Tetragonal ZrTiGe2Te2 from first principles

The starting structure is a calculated one from the Open Quantum Materials Database.

How was it computed?
Our DFT code relaxed the cell in PBEsol, with our DFT code's soft PAW datasets, plane waves to 420 eV, Gaussian smearing of 0.1 eV. A copy was also relaxed with rMS-RPBEl (VASP).

Computing times, on virtual CPUs of a shared AMD EPYC server
Method | k-points | One run
PBEsol (our DFT code) | 10×10×5 | 40 s on 1 CPU
rMS-RPBEl (VASP) | 10×10×5 | not given
HSE06 (our DFT code) | 10×10×5 | 60 s on 8 CPUs
PBEsol+DMFT (w2dynamics) | 10×10×4 | not given
One run is the wall time to compute the 6-atom cell from scratch, at fixed geometry with those k-points, plus any analysis of its bands, orbitals and charges, which differs between methods. DMFT's k-points and times are for primitive cells, which can have fewer atoms, and one run covers its bands and all the iterations of its loop.

rMS-RPBEl is a regularised meta-GGA “made simple”, meant for molecules on metals.

What does the calculation predict?
Property | PBEsol | rMS-RPBEl
Formation energy (eV/atom) | −0.753 | −0.729
Volume per atom (Å³) | 19.92 | 20.39
Bulk modulus (GPa) | 100 | n/a
Shear modulus (GPa) | 67 | n/a
Debye temperature from elasticity (K) | 364 | n/a
Highest TO phonon at Γ (cm⁻¹) | 270 | n/a

It has no band gap in PBEsol. It has none in HSE06 either. OptPBE-vdW in the program VASP has no result, as it relaxes the crystal to another structure. r2SCAN in our DFT code has no result, as it relaxes the crystal to another structure. Dynamical mean-field theory (PBEsol+DMFT in w2dynamics; U = 3.7 eV and J = 0.57 eV on Ti d; a static U of 2 eV on Te p) describes the paramagnet at 600 K. Such results depend on U and J, and some true Mott insulators stay metals. The paramagnet is a Fermi liquid. It has a mass enhancement of 1.1 and no large unscreened d moment.

What is known of its stability?
At 0 K, PBEsol finds no imaginary vibration at the zone centre.

Where are the atoms?
The crystal is tetragonal (P4mm). Its primitive cell in JSON:
{"lattice_angstrom": [[3.7885, 0.0, 0.0], [0.0, 3.7885, 0.0], [0.0, 0.0, 8.3286]], "species": ["Ti", "Ge", "Ge", "Zr", "Te", "Te"], "fractional": [[0.5, 0.5, 0.476], [0.5, 0.0, 0.2363], [0.0, 0.5, 0.2363], [0.0, 0.0, 0.9795], [0.0, 0.0, 0.5985], [0.5, 0.5, 0.8402]]}